Relaxed structures: Fe3Pt4Ni5

Biaxial strain was applied to Fe3Pt4Ni5 in the (010) plane. Positive strain is tensile. Indices refer to the conventional cell of the ordered crystal (Amm2). On the cubic axes of the simpler crystal in which Ni and Pt aren't told apart, (010) is of the type {110}. The atoms and the rest of the lattice relaxed, so that the only stress is the imposed one.

Fe3Pt4Ni5 (Amm2), +1.5% biaxial strain in the (010) plane, spin-polarized, relaxed in PBEsol (VASP):
{"group": "Amm2", "cell": {"a": 3.722, "b": 15.399, "c": 5.277}, "sites": [["Fe", "2a", 0, 0, 0.0139], ["Fe", "4d", 0, 0.1652, 0.495], ["Ni", "2a", 0, 0, 0.4818], ["Ni", "4e", 0.5, 0.0811, 0.2466], ["Ni", "4e", 0.5, 0.2475, 0.2618], ["Pt", "4d", 0, 0.1697, 0.0127], ["Pt", "4e", 0.5, 0.0849, 0.736]]}

Fe3Pt4Ni5 (Amm2), +3% biaxial strain in the (010) plane, spin-polarized, relaxed in PBEsol (VASP):
{"group": "Amm2", "cell": {"a": 3.777, "b": 15.244, "c": 5.355}, "sites": [["Fe", "2a", 0, 0, 0.0138], ["Fe", "4d", 0, 0.1644, 0.4937], ["Ni", "2a", 0, 0, 0.4814], ["Ni", "4e", 0.5, 0.0812, 0.2464], ["Ni", "4e", 0.5, 0.2465, 0.2641], ["Pt", "4d", 0, 0.1697, 0.0133], ["Pt", "4e", 0.5, 0.0857, 0.7349]]}

Fe3Pt4Ni5 (Amm2), +4.5% biaxial strain in the (010) plane, spin-polarized, relaxed in PBEsol (VASP):
{"group": "Amm2", "cell": {"a": 3.832, "b": 15.112, "c": 5.433}, "sites": [["Fe", "2a", 0, 0, 0.0136], ["Fe", "4d", 0, 0.1637, 0.4923], ["Ni", "2a", 0, 0, 0.4805], ["Ni", "4e", 0.5, 0.0812, 0.2459], ["Ni", "4e", 0.5, 0.2456, 0.2671], ["Pt", "4d", 0, 0.1695, 0.0143], ["Pt", "4e", 0.5, 0.0864, 0.7334]]}

Fe3Pt4Ni5 (Amm2), +4.5% biaxial strain in the (010) plane, other dimensions held, spin-polarized, relaxed in PBEsol (VASP):
{"group": "Amm2", "cell": {"a": 3.832, "b": 15.589, "c": 5.433}, "sites": [["Fe", "2a", 0, 0, 0.0146], ["Fe", "4d", 0, 0.1649, 0.4942], ["Ni", "2a", 0, 0, 0.4825], ["Ni", "4e", 0.5, 0.0815, 0.2465], ["Ni", "4e", 0.5, 0.2473, 0.262], ["Pt", "4d", 0, 0.1694, 0.0136], ["Pt", "4e", 0.5, 0.0854, 0.7351]]}
